Relaxed structures: Al4S4TeSe

Biaxial strain was applied to Al4S4TeSe in the (100) plane. Positive strain is tensile. Indices refer to the conventional cell of the ordered crystal (Cm). The atoms and the rest of the lattice relaxed, so that the only stress is the imposed one.

Al4S4TeSe (Cm), -1.5% biaxial strain in the (100) plane, relaxed in r2SCAN+D3(BJ):
{"group": "Cm", "cell": {"a": 20.897, "b": 3.56, "c": 5.977, "beta": 93.59}, "sites": [["Al", "2a", 0.1088, 0, 0.4241], ["Al", "2a", 0.1419, 0.5, 0.0141], ["Al", "2a", 0.3549, 0, 0.9797], ["Al", "2a", 0.3898, 0.5, 0.5775], ["S", "2a", 0.0577, 0.5, 0.2624], ["S", "2a", 0.1021, 0, 0.7905], ["S", "2a", 0.3938, 0.5, 0.2093], ["S", "2a", 0.4412, 0, 0.7372], ["Se", "2a", 0.292, 0.5, 0.7625], ["Te", "2a", 0.2179, 0, 0.2426]]}

Al4S4TeSe (Cm), -1.5% biaxial strain in the (100) plane, relaxed in rVV10:
{"group": "Cm", "cell": {"a": 21.147, "b": 3.61, "c": 6.045, "beta": 94.32}, "sites": [["Al", "2a", 0.1076, 0, 0.4241], ["Al", "2a", 0.14, 0.5, 0.0126], ["Al", "2a", 0.3571, 0, 0.9805], ["Al", "2a", 0.391, 0.5, 0.5779], ["S", "2a", 0.0566, 0.5, 0.2604], ["S", "2a", 0.099, 0, 0.7891], ["S", "2a", 0.3964, 0.5, 0.2109], ["S", "2a", 0.4424, 0, 0.7393], ["Se", "2a", 0.293, 0.5, 0.7617], ["Te", "2a", 0.2169, 0, 0.2435]]}

Al4S4TeSe (Cm), -1.5% biaxial strain in the (100) plane, relaxed in HSE06+D3(BJ):
{"group": "Cm", "cell": {"a": 19.721, "b": 3.538, "c": 5.914, "beta": 93.38}, "sites": [["Al", "2a", 0.1091, 0, 0.4267], ["Al", "2a", 0.1492, 0.5, 0.0088], ["Al", "2a", 0.3497, 0, 0.9859], ["Al", "2a", 0.3861, 0.5, 0.5711], ["S", "2a", 0.058, 0.5, 0.2579], ["S", "2a", 0.103, 0, 0.7952], ["S", "2a", 0.3969, 0.5, 0.2036], ["S", "2a", 0.4395, 0, 0.7342], ["Se", "2a", 0.2832, 0.5, 0.7635], ["Te", "2a", 0.2255, 0, 0.253]]}

Al4S4TeSe (Cm), -3% biaxial strain in the (100) plane, relaxed in r2SCAN+D3(BJ):
{"group": "Cm", "cell": {"a": 21.226, "b": 3.506, "c": 5.886, "beta": 92.75}, "sites": [["Al", "2a", 0.1083, 0, 0.4257], ["Al", "2a", 0.1409, 0.5, 0.0165], ["Al", "2a", 0.3557, 0, 0.9768], ["Al", "2a", 0.391, 0.5, 0.5765], ["S", "2a", 0.0569, 0.5, 0.2657], ["S", "2a", 0.1001, 0, 0.7951], ["S", "2a", 0.3947, 0.5, 0.2052], ["S", "2a", 0.4424, 0, 0.7354], ["Se", "2a", 0.2935, 0.5, 0.7597], ["Te", "2a", 0.2165, 0, 0.2434]]}

Al4S4TeSe (Cm), -3% biaxial strain in the (100) plane, relaxed in rVV10:
{"group": "Cm", "cell": {"a": 21.48, "b": 3.556, "c": 5.952, "beta": 93.36}, "sites": [["Al", "2a", 0.1073, 0, 0.4261], ["Al", "2a", 0.1392, 0.5, 0.0148], ["Al", "2a", 0.3577, 0, 0.978], ["Al", "2a", 0.392, 0.5, 0.5765], ["S", "2a", 0.0559, 0.5, 0.2643], ["S", "2a", 0.0973, 0, 0.7941], ["S", "2a", 0.3974, 0.5, 0.2062], ["S", "2a", 0.4434, 0, 0.7368], ["Se", "2a", 0.2943, 0.5, 0.7595], ["Te", "2a", 0.2155, 0, 0.2438]]}

Al4S4TeSe (Cm), -3% biaxial strain in the (100) plane, relaxed in HSE06+D3(BJ):
{"group": "Cm", "cell": {"a": 19.905, "b": 3.484, "c": 5.824, "beta": 92.45}, "sites": [["Al", "2a", 0.113, 0, 0.4293], ["Al", "2a", 0.1508, 0.5, 0.0154], ["Al", "2a", 0.3507, 0, 0.9898], ["Al", "2a", 0.3913, 0.5, 0.5726], ["S", "2a", 0.0594, 0.5, 0.2664], ["S", "2a", 0.1028, 0, 0.8006], ["S", "2a", 0.3979, 0.5, 0.2008], ["S", "2a", 0.4428, 0, 0.7406], ["Se", "2a", 0.2163, 0, 0.2396], ["Te", "2a", 0.275, 0.5, 0.745]]}

Al4S4TeSe (Cm), -4.5% biaxial strain in the (100) plane, relaxed in r2SCAN+D3(BJ) (doubtful):
{"group": "Cm", "cell": {"a": 21.621, "b": 3.452, "c": 5.796, "beta": 92.07}, "sites": [["Al", "2a", 0.1078, 0, 0.4262], ["Al", "2a", 0.1396, 0.5, 0.0176], ["Al", "2a", 0.3568, 0, 0.975], ["Al", "2a", 0.3923, 0.5, 0.5767], ["S", "2a", 0.0561, 0.5, 0.2679], ["S", "2a", 0.0979, 0, 0.7984], ["S", "2a", 0.396, 0.5, 0.2023], ["S", "2a", 0.4435, 0, 0.735], ["Se", "2a", 0.2954, 0.5, 0.7579], ["Te", "2a", 0.2146, 0, 0.243]]}

Al4S4TeSe (Cm), -4.5% biaxial strain in the (100) plane, relaxed in rVV10:
{"group": "Cm", "cell": {"a": 21.87, "b": 3.501, "c": 5.861, "beta": 92.59}, "sites": [["Al", "2a", 0.1068, 0, 0.4269], ["Al", "2a", 0.138, 0.5, 0.0161], ["Al", "2a", 0.3586, 0, 0.9763], ["Al", "2a", 0.3931, 0.5, 0.5762], ["S", "2a", 0.0552, 0.5, 0.267], ["S", "2a", 0.0953, 0, 0.7979], ["S", "2a", 0.3987, 0.5, 0.2027], ["S", "2a", 0.4443, 0, 0.7354], ["Se", "2a", 0.296, 0.5, 0.758], ["Te", "2a", 0.2138, 0, 0.2435]]}

Al4S4TeSe (Cm), -4.5% biaxial strain in the (100) plane, relaxed in HSE06+D3(BJ):
{"group": "Cm", "cell": {"a": 20.116, "b": 3.43, "c": 5.735, "beta": 91.68}, "sites": [["Al", "2a", 0.1085, 0, 0.4273], ["Al", "2a", 0.1492, 0.5, 0.0109], ["Al", "2a", 0.3489, 0, 0.9839], ["Al", "2a", 0.388, 0.5, 0.5712], ["S", "2a", 0.0563, 0.5, 0.2604], ["S", "2a", 0.1011, 0, 0.8022], ["S", "2a", 0.3975, 0.5, 0.1963], ["S", "2a", 0.4417, 0, 0.734], ["Se", "2a", 0.2844, 0.5, 0.7575], ["Te", "2a", 0.2244, 0, 0.2563]]}

Al4S4TeSe (Cm), -4.5% biaxial strain in the (100) plane, other dimensions held, relaxed in r2SCAN+D3(BJ):
{"group": "Cm", "cell": {"a": 20.636, "b": 3.452, "c": 5.795, "beta": 93.8}, "sites": [["Al", "2a", 0.1087, 0, 0.4176], ["Al", "2a", 0.1431, 0.5, 0.0089], ["Al", "2a", 0.3532, 0, 0.9852], ["Al", "2a", 0.3903, 0.5, 0.5837], ["S", "2a", 0.0556, 0.5, 0.2522], ["S", "2a", 0.0988, 0, 0.788], ["S", "2a", 0.3971, 0.5, 0.2111], ["S", "2a", 0.4434, 0, 0.7484], ["Se", "2a", 0.2894, 0.5, 0.7583], ["Te", "2a", 0.2204, 0, 0.2466]]}

Al4S4TeSe (Cm), -4.5% biaxial strain in the (100) plane, other dimensions held, relaxed in rVV10:
{"group": "Cm", "cell": {"a": 20.853, "b": 3.501, "c": 5.861, "beta": 94.64}, "sites": [["Al", "2a", 0.1078, 0, 0.4176], ["Al", "2a", 0.1412, 0.5, 0.0075], ["Al", "2a", 0.3555, 0, 0.9859], ["Al", "2a", 0.3912, 0.5, 0.5843], ["S", "2a", 0.0545, 0.5, 0.2503], ["S", "2a", 0.0959, 0, 0.7862], ["S", "2a", 0.3996, 0.5, 0.2132], ["S", "2a", 0.4445, 0, 0.7502], ["Se", "2a", 0.2902, 0.5, 0.7581], ["Te", "2a", 0.2196, 0, 0.2468]]}

Al4S4TeSe (Cm), -4.5% biaxial strain in the (100) plane, other dimensions held, relaxed in HSE06+D3(BJ):
{"group": "Cm", "cell": {"a": 19.537, "b": 3.43, "c": 5.733, "beta": 94.12}, "sites": [["Al", "2a", 0.1083, 0, 0.4157], ["Al", "2a", 0.1505, 0.5, 0.0001], ["Al", "2a", 0.3491, 0, 0.9946], ["Al", "2a", 0.3863, 0.5, 0.5801], ["S", "2a", 0.0554, 0.5, 0.2408], ["S", "2a", 0.0996, 0, 0.7885], ["S", "2a", 0.4007, 0.5, 0.2097], ["S", "2a", 0.4418, 0, 0.7485], ["Se", "2a", 0.2812, 0.5, 0.7628], ["Te", "2a", 0.2271, 0, 0.2592]]}
